Relaxed structures: Ge3Si2C

Films of Ge3Si2C with (100) faces were cut to different thicknesses. Each has the bulk's composition, and bare surfaces. Indices refer to the conventional cell of the ordered crystal (Imm2). The in-plane lattice was held at the bulk's, and all atoms relaxed.

The (100) surface of Ge3Si2C (Imm2), 3.6 Å film, relaxed in LDA:
12
Lattice="10.9114 0 0 0 5.1589 0 0 0 14.8239" pbc="T T F"
Ge 2.05 1.102 5.974
Ge 8.861 1.102 5.974
Ge 0 0.164 6.954
C 5.456 0.984 7.212
Si 3.818 0.258 7.364
Si 7.094 0.258 7.364
Si 1.638 2.838 7.46
Si 9.273 2.838 7.46
C 0 3.563 7.612
Ge 5.456 2.743 7.87
Ge 3.405 3.682 8.85
Ge 7.506 3.682 8.85

The (100) surface of Ge3Si2C (Imm2), 5.5 Å film, relaxed in LDA:
18
Lattice="10.9114 0 0 0 5.1589 0 0 0 16.6478" pbc="T T F"
Ge 1.808 1.465 6.066
Ge 9.104 1.465 6.066
C 5.456 0.935 6.703
Si 3.779 0.385 6.881
Si 7.132 0.385 6.881
Ge 0 5.1 6.898
Ge 5.456 2.123 8.324
Si 1.466 2.422 8.324
Si 9.445 2.422 8.324
C 0 3.651 8.324
Ge 3.529 3.657 8.324
Ge 7.383 3.657 8.324
Ge 0 5.1 9.75
Si 3.779 0.385 9.767
Si 7.132 0.385 9.767
C 5.456 0.935 9.944
Ge 1.808 1.465 10.582
Ge 9.104 1.465 10.582

The (100) surface of Ge3Si2C (Imm2), 7.3 Å film, relaxed in LDA:
24
Lattice="10.9114 0 0 0 5.1589 0 0 0 18.4717" pbc="T T F"
Ge 1.795 1.45 6.146
Ge 9.116 1.45 6.146
C 5.456 1.003 6.813
Si 3.808 0.358 6.867
Si 7.103 0.358 6.867
Ge 0 5.157 7.021
Ge 5.456 2.214 8.317
Si 1.517 2.61 8.289
Si 9.394 2.61 8.289
Ge 3.585 3.722 8.287
Ge 7.327 3.722 8.287
C 0 3.719 8.401
C 5.456 1.14 10.071
Si 3.938 0.031 10.183
Si 6.973 0.031 10.183
Ge 1.871 1.143 10.184
Ge 9.04 1.143 10.184
Ge 0 4.794 10.155
Ge 5.456 2.578 11.451
Si 1.648 2.937 11.605
Si 9.264 2.937 11.605
C 0 3.583 11.658
Ge 3.66 4.029 12.325
Ge 7.251 4.029 12.325

The (100) surface of Ge3Si2C (Imm2), 9.1 Å film, relaxed in LDA:
30
Lattice="10.9114 0 0 0 5.1589 0 0 0 20.2956" pbc="T T F"
Ge 1.813 1.433 6.077
Ge 9.099 1.433 6.077
Si 3.81 0.418 6.939
Si 7.101 0.418 6.939
C 5.456 1.069 6.934
Ge 0 0.033 7.012
Si 1.498 2.586 8.217
Si 9.413 2.586 8.217
Ge 3.554 3.732 8.314
Ge 7.357 3.732 8.314
C 0 3.718 8.374
Ge 5.456 2.265 8.457
Si 3.856 0.134 10.148
Si 7.055 0.134 10.148
C 5.456 1.133 10.148
Ge 1.759 1.248 10.148
Ge 9.152 1.248 10.148
Ge 0 4.716 10.148
Ge 5.456 2.265 11.838
C 0 3.718 11.922
Ge 3.554 3.732 11.982
Ge 7.357 3.732 11.982
Si 1.498 2.586 12.078
Si 9.413 2.586 12.078
Ge 0 0.033 13.284
Si 3.81 0.418 13.357
Si 7.101 0.418 13.357
C 5.456 1.069 13.362
Ge 1.813 1.433 14.219
Ge 9.099 1.433 14.219
